MnCoAuSn (F-43m)

MnCoAuSn was derived from MnCoAgSn (F-43m; itself made from Ni2MnSn by substitution) by replacing Ag by Au.

How was it computed?
VASP relaxed the cell in LDA, with PBE PAW potentials (Mn_pv, Co, Sn_d, Au), a 500 eV cutoff, Gaussian smearing of 0.1 eV. A copy was also relaxed with the machine-learned potential MACE-MPA-0 and SCAN (VASP).

Computing times, on virtual CPUs of a shared server
Method | k-points | One run
LDA (VASP) | 10×10×10 | 69 s on 1 CPU
SCAN (VASP) | 10×10×10 | 2.6 min on 8 CPUs
MACE-MPA-0 | n/a | under 1 s on 1 CPU
One run is the wall time to compute the 4-atom cell from scratch, at fixed geometry with those k-points, plus any analysis of its bands, orbitals and charges, which differs between methods.

A machine-learned potential finds that this structure, once disturbed, distorts and gains at least 48 meV per atom. The density of states is a broadened average over interpolated bands, and can be 20% or more from the value at the Fermi level itself. The formation energy's elemental references include antiferromagnetic fcc Mn. Bulk MnCoAuSn was computed with parallel spins. At its relaxed geometry under LDA, one antiparallel start ends within 15 meV per magnetic atom, so the true order is left open.

Where are the atoms?
The crystal is cubic (F-43m). Its primitive cell in extended XYZ format, in Å:
4
Lattice="0 3.7905 -2.1885 0 3.7905 2.1885 3.5737 2.527 0" pbc="T T T"
Mn 0 0 0
Co 2.68 7.581 0
Au 0.893 2.527 0
Sn 1.787 5.054 0

What does the calculation predict?
Formation energy (eV/atom): LDA gives 0.220, MACE-MPA-0 gives 0.065
Spin moment per atom (μB): LDA gives 1.07, SCAN gives 1.54
Volume per atom (Å³): LDA gives 14.82, MACE-MPA-0 gives 15.99
Density of states at E_F (states/eV per atom): LDA gives 0.85, SCAN gives 0.32
Highest phonon at Γ (cm⁻¹): LDA gives 175, MACE-MPA-0 gives 168

It has no band gap in LDA, and the states at the Fermi level are mainly Co d and Mn d.

What is known of its stability?
At 0 K, LDA finds it unstable against strain. In LDA it is unstable against its elements.